Relaxed structures: GaAlN2

In GaAlN2, every Ga atom was replaced by B, Sc or In. Each began in the structure of GaAlN2, and the atoms and the lattice relaxed within its symmetry.

BAlN2 (P4/mmm), unstable to distortion according to a learned potential, relaxed in PBEsol (VASP):
{"group": "P4/mmm", "cell": {"a": 2.707, "c": 3.814}, "sites": [["Al", "1c", 0.5, 0.5, 0], ["B", "1b", 0, 0, 0.5], ["N", "1a", 0, 0, 0], ["N", "1d", 0.5, 0.5, 0.5]]}

InAlN2 (P4/mmm), held on the lattice of GaAlN2, relaxed in PBEsol (VASP):
{"group": "P4/mmm", "cell": {"a": 2.927, "c": 4.143}, "sites": [["Al", "1c", 0.5, 0.5, 0], ["In", "1b", 0, 0, 0.5], ["N", "1a", 0, 0, 0], ["N", "1d", 0.5, 0.5, 0.5]]}
